Computed properties of La6N4TeS (C2/m)

This crystal was modelled from La3N2S (P-3m1) by replacing 50% of the S by Se in an ordered pattern, then replacing Se by Te.

Method
Our DFT code relaxed the cell in r2SCAN, with our DFT code's soft PAW datasets, plane waves to 500 eV, Gaussian smearing of 0.1 eV. A copy was also relaxed with the hybrid HSE06 (our DFT code), PBEsol (our DFT code) and the machine-learned potential MACE-MPA-0.

Computing times, on virtual CPUs of a shared AMD EPYC server
Method | k-points | One run
r2SCAN (our DFT code) | 9×6×9 | 3.2 min on 2 CPUs
PBEsol (our DFT code) | 9×6×9 | 1.7 min on 2 CPUs
r2SCAN (our DFT code, second run) | 9×6×9 | 86 s on 2 CPUs
r2SCAN-L (VASP) | 9×6×9 | not given
HSE06 (our DFT code) | 9×6×9 | 78 s on 16 CPUs
HISS (our DFT code) | 9×6×9 | 80 s on 16 CPUs
MACE-MPA-0 | n/a | under 1 s on 1 CPU
One run is the wall time to compute the 12-atom cell from scratch, at fixed geometry with those k-points, plus any analysis of its bands, orbitals and charges, which differs between methods.

The formation energy's elemental references include the S8 molecule. HSE06 tends to make a metal's bands too wide and its moments too large, so a GGA is often nearer to measurement. The density of states is a broadened average over interpolated bands, and can be 20% or more from the value at the Fermi level itself.

Structure
The crystal is monoclinic (C2/m). Its primitive cell in POSCAR format:
La6N4TeS
1.0
-3.8719 0 0
0 6.7113 -0.0197
1.936 -3.3264 -10.0914
N Te S La
4 1 1 6
Direct
0.5785 0.9139 0.157
0.0785 0.4082 0.1571
0.4215 0.0918 0.8429
0.9215 0.5861 0.843
0.75 0.75 0.5
0.25 0.25 0.5
0.9994 0.0073 0.9988
0.5006 0.4927 0.0012
0.8545 0.2002 0.709
0.3601 0.687 0.7203
0.1399 0.813 0.2797
0.6455 0.2998 0.291

Stability
At 0 K, r2SCAN finds no imaginary vibration at the zone centre.

Properties
Property | r2SCAN | HSE06 | PBEsol | MACE-MPA-0
Formation energy (eV/atom) | −1.693 | −1.570 | −1.534 | −1.521
Volume per atom (Å³) | 21.87 | 21.62 | 21.10 | 21.90
Bulk modulus (GPa) | n/a | n/a | n/a | 87
Density of states within 0.4 eV of E_F (states/eV per atom) | 0.25 | 0.20 | 0.25 | n/a
Highest phonon at Γ (cm⁻¹) | 368 | n/a | 370 | 306

It has no band gap in r2SCAN, and the states at the Fermi level are mainly La d. It has none in HSE06 or HISS either.